Tetragonal Ag3InSn2 from first principles

Ag3InSn2 was derived from Cu3InSn2 (Cmm2; itself made from Cu by substitution) by replacing Cu by Ag.

How was it computed?
r2SCAN+rVV10: meta-GGA DFT (VASP), gave the structure
rev-vdW-DF2: plane-wave DFT (VASP), relaxed for itself

Computing times, on virtual CPUs of a shared Intel Xeon server
Method | k-points | One run
r2SCAN+rVV10 (VASP) | 11×11×3 | 4 min on 4 CPUs
rev-vdW-DF2 (VASP) | 11×11×3 | 1.8 min on 1 CPU
r2SCAN (VASP) | 11×11×3 | 5.7 min on 2 CPUs
OFR2 (VASP) | 11×11×3 | 2 min on 2 CPUs
One run is the wall time to compute the 6-atom cell from scratch, at fixed geometry with those k-points, plus any analysis of its bands, orbitals and charges, which differs between methods.

A machine-learned potential finds that this structure, once disturbed, distorts and gains at least 6 meV per atom. The density of states is a broadened average over interpolated bands, and can be 20% or more from the value at the Fermi level itself.

Where are the atoms?
The crystal is tetragonal (P4mm). Its primitive cell in extended XYZ format, in Å:
6
Lattice="2.2826 -2.2826 0 2.2826 2.2826 0 0 0 12.1558" pbc="T T T"
Ag 2.283 0 2.329
Ag 2.283 0 6.062
Ag 0 0 7.766
In 0 0 4.218
Sn 0 0 0.314
Sn 2.283 0 9.701

What is known of its stability?
In r2SCAN+rVV10 it is unstable against its elements.

What does the calculation predict?
Property | Method and value
Formation energy (eV/atom) | r2SCAN+rVV10 gives 0.065, rev-vdW-DF2 gives 0.016
Volume per atom (Å³) | r2SCAN+rVV10 gives 21.11, rev-vdW-DF2 gives 21.56
Density of states at E_F (states/eV per atom) | r2SCAN+rVV10 gives 0.33, rev-vdW-DF2 gives 0.36

It has no band gap in r2SCAN+rVV10.